Relaxed structures: Co2WSi2

In Co2WSi2, a fraction x of the Si atoms was replaced by Ge. Every composition used one cell of 10 atoms with 4 of these sites, and the atoms and the lattice relaxed.

Co2WSi2 (Fmmm), relaxed in r2SCAN (our DFT code):
{"group": "Fmmm", "cell": {"a": 4.968, "b": 4.969, "c": 9.817}, "sites": [["Co", "8f", 0.25, 0.25, 0.25], ["Si", "8i", 0, 0, 0.3829], ["W", "4a", 0, 0, 0]]}

Co2WSi2 (Fmmm), relaxed in PBEsol (our DFT code):
{"group": "Fmmm", "cell": {"a": 4.965, "b": 4.967, "c": 9.795}, "sites": [["Co", "8f", 0.25, 0.25, 0.25], ["Si", "8i", 0, 0, 0.383], ["W", "4a", 0, 0, 0]]}

Co2WSi2 (Fmmm), relaxed in BEEF-vdW (VASP):
{"group": "Fmmm", "cell": {"a": 5.013, "b": 5.014, "c": 9.901}, "sites": [["Co", "8f", 0.25, 0.25, 0.25], ["Si", "8i", 0, 0, 0.3838], ["W", "4a", 0, 0, 0]]}

Co2WSi2 (Fmmm), relaxed in LDA (VASP):
{"group": "Fmmm", "cell": {"a": 4.933, "b": 4.935, "c": 9.748}, "sites": [["Co", "8f", 0.25, 0.25, 0.25], ["Si", "8i", 0, 0, 0.3829], ["W", "4a", 0, 0, 0]]}

Co2WSi2 (Fmmm), relaxed in r2SCAN+rVV10 (our DFT code):
{"group": "Fmmm", "cell": {"a": 4.957, "b": 4.959, "c": 9.797}, "sites": [["Co", "8f", 0.25, 0.25, 0.25], ["Si", "8i", 0, 0, 0.383], ["W", "4a", 0, 0, 0]]}

Co2WSi2 (started in Fmmm), relaxed in HSE06 (our DFT code):
{"group": "I4/mmm", "cell": {"a": 3.506, "c": 9.722}, "sites": [["Co", "4d", 0, 0.5, 0.25], ["Si", "4e", 0, 0, 0.3814], ["W", "2a", 0, 0, 0]]}

Co2WSi2 (started in Fmmm), relaxed in WC (SIESTA):
{"group": "I4/mmm", "cell": {"a": 3.529, "c": 9.825}, "sites": [["Co", "4d", 0, 0.5, 0.25], ["Si", "4e", 0, 0, 0.3832], ["W", "2a", 0, 0, 0]]}

Co4W2Si3Ge (Amm2), relaxed in PBEsol (our DFT code):
{"group": "Amm2", "cell": {"a": 4.995, "b": 4.993, "c": 9.909}, "sites": [["Co", "8f", 0.2534, 0.2487, 0.2542], ["Ge", "2a", 0, 0, 0.615], ["Si", "2a", 0, 0, 0.3801], ["Si", "2b", 0.5, 0, 0.1182], ["Si", "2b", 0.5, 0, 0.8855], ["W", "2a", 0, 0, 0.9937], ["W", "2b", 0.5, 0, 0.491]]}

Co4W2Si3Ge (Amm2), relaxed in LDA (VASP):
{"group": "Amm2", "cell": {"a": 4.963, "b": 4.96, "c": 9.871}, "sites": [["Co", "8f", 0.2537, 0.2486, 0.2542], ["Ge", "2a", 0, 0, 0.6155], ["Si", "2a", 0, 0, 0.3797], ["Si", "2b", 0.5, 0, 0.1182], ["Si", "2b", 0.5, 0, 0.8855], ["W", "2a", 0, 0, 0.9936], ["W", "2b", 0.5, 0, 0.4907]]}

Co4W2Si3Ge (Amm2), relaxed in r2SCAN+rVV10 (our DFT code):
{"group": "Amm2", "cell": {"a": 4.987, "b": 4.985, "c": 9.918}, "sites": [["Co", "8f", 0.2533, 0.2486, 0.2545], ["Ge", "2a", 0, 0, 0.6153], ["Si", "2a", 0, 0, 0.3805], ["Si", "2b", 0.5, 0, 0.1184], ["Si", "2b", 0.5, 0, 0.8856], ["W", "2a", 0, 0, 0.9923], ["W", "2b", 0.5, 0, 0.4898]]}

Co2WSiGe (Cmcm), relaxed in PBEsol (our DFT code):
{"group": "Cmcm", "cell": {"a": 5.033, "b": 9.99, "c": 5.019}, "sites": [["Co", "8e", 0.2462, 0.5, 0], ["Ge", "4c", 0, 0.1368, 0.25], ["Si", "4c", 0, 0.3709, 0.25], ["W", "4c", 0, 0.254, 0.75]]}

Co2WSiGe (Cmcm), relaxed in BEEF-vdW (VASP):
{"group": "Cmcm", "cell": {"a": 5.088, "b": 10.127, "c": 5.073}, "sites": [["Co", "8e", 0.2458, 0.5, 0], ["Ge", "4c", 0, 0.1374, 0.25], ["Si", "4c", 0, 0.3702, 0.25], ["W", "4c", 0, 0.2537, 0.75]]}

Co2WSiGe (Cmcm), relaxed in LDA (VASP):
{"group": "Cmcm", "cell": {"a": 5.001, "b": 9.96, "c": 4.987}, "sites": [["Co", "8e", 0.2461, 0.5, 0], ["Ge", "4c", 0, 0.1363, 0.25], ["Si", "4c", 0, 0.3712, 0.25], ["W", "4c", 0, 0.2544, 0.75]]}

Co2WSiGe (Cmcm), relaxed in r2SCAN+rVV10 (our DFT code):
{"group": "Cmcm", "cell": {"a": 5.027, "b": 9.99, "c": 5.013}, "sites": [["Co", "8e", 0.2459, 0.5, 0], ["Ge", "4c", 0, 0.1365, 0.25], ["Si", "4c", 0, 0.3707, 0.25], ["W", "4c", 0, 0.254, 0.75]]}

Co2WSiGe (Cmcm), relaxed in HSE06 (our DFT code):
{"group": "Cmcm", "cell": {"a": 5.027, "b": 9.929, "c": 5.015}, "sites": [["Co", "8e", 0.2461, 0.5, 0], ["Ge", "4c", 0, 0.1359, 0.25], ["Si", "4c", 0, 0.3731, 0.25], ["W", "4c", 0, 0.2534, 0.75]]}

Co2WSiGe (Cmcm), relaxed in WC (SIESTA):
{"group": "Cmcm", "cell": {"a": 5.067, "b": 10.04, "c": 5.052}, "sites": [["Co", "8e", 0.2457, 0.5, 0], ["Ge", "4c", 0, 0.1372, 0.25], ["Si", "4c", 0, 0.3711, 0.25], ["W", "4c", 0, 0.255, 0.75]]}

Co4W2SiGe3 (Amm2), unstable to distortion according to a learned potential, relaxed in PBEsol (our DFT code):
{"group": "Amm2", "cell": {"a": 5.048, "b": 5.046, "c": 10.133}, "sites": [["Co", "8f", 0.2455, 0.2475, 0.745], ["Ge", "2a", 0, 0, 0.3856], ["Ge", "2b", 0.5, 0, 0.1156], ["Ge", "2b", 0.5, 0, 0.8807], ["Si", "2a", 0, 0, 0.6174], ["W", "2a", 0, 0, 0.0079], ["W", "2b", 0.5, 0, 0.513]]}

Co4W2SiGe3 (Amm2), unstable to distortion according to a learned potential, relaxed in LDA (VASP):
{"group": "Amm2", "cell": {"a": 5.015, "b": 5.014, "c": 10.108}, "sites": [["Co", "8f", 0.2452, 0.2474, 0.745], ["Ge", "2a", 0, 0, 0.3851], ["Ge", "2b", 0.5, 0, 0.1162], ["Ge", "2b", 0.5, 0, 0.8802], ["Si", "2a", 0, 0, 0.6175], ["W", "2a", 0, 0, 0.0077], ["W", "2b", 0.5, 0, 0.5135]]}

Co4W2SiGe3 (Amm2), unstable to distortion according to a learned potential, relaxed in r2SCAN+rVV10 (our DFT code):
{"group": "Amm2", "cell": {"a": 5.043, "b": 5.041, "c": 10.149}, "sites": [["Co", "8f", 0.2455, 0.2474, 0.2558], ["Ge", "2a", 0, 0, 0.615], ["Ge", "2b", 0.5, 0, 0.1197], ["Ge", "2b", 0.5, 0, 0.8847], ["Si", "2a", 0, 0, 0.3831], ["W", "2a", 0, 0, 0.9894], ["W", "2b", 0.5, 0, 0.4848]]}

Co2WGe2 (Fmmm), relaxed in r2SCAN (our DFT code):
{"group": "Fmmm", "cell": {"a": 5.082, "b": 5.084, "c": 10.259}, "sites": [["Co", "8f", 0.25, 0.25, 0.25], ["Ge", "8i", 0, 0, 0.383], ["W", "4a", 0, 0, 0]]}

Co2WGe2 (Fmmm), relaxed in PBEsol (our DFT code):
{"group": "Fmmm", "cell": {"a": 5.069, "b": 5.071, "c": 10.234}, "sites": [["Co", "8f", 0.25, 0.25, 0.25], ["Ge", "8i", 0, 0, 0.3833], ["W", "4a", 0, 0, 0]]}

Co2WGe2 (Fmmm), relaxed in LDA (VASP):
{"group": "Fmmm", "cell": {"a": 5.038, "b": 5.04, "c": 10.21}, "sites": [["Co", "8f", 0.25, 0.25, 0.25], ["Ge", "8i", 0, 0, 0.3828], ["W", "4a", 0, 0, 0]]}

Co2WGe2 (Fmmm), relaxed in r2SCAN+rVV10 (our DFT code):
{"group": "Fmmm", "cell": {"a": 5.068, "b": 5.069, "c": 10.232}, "sites": [["Co", "8f", 0.25, 0.25, 0.25], ["Ge", "8i", 0, 0, 0.3832], ["W", "4a", 0, 0, 0]]}

Co2WGe2 (Fmmm), relaxed in HSE06 (our DFT code):
{"group": "Fmmm", "cell": {"a": 5.069, "b": 5.072, "c": 10.179}, "sites": [["Co", "8f", 0.25, 0.25, 0.25], ["Ge", "8i", 0, 0, 0.3818], ["W", "4a", 0, 0, 0]]}

Co2WGe2 (Fmmm), relaxed in WC (SIESTA):
{"group": "Fmmm", "cell": {"a": 5.101, "b": 5.103, "c": 10.321}, "sites": [["Co", "8f", 0.25, 0.25, 0.25], ["Ge", "8i", 0, 0, 0.3835], ["W", "4a", 0, 0, 0]]}
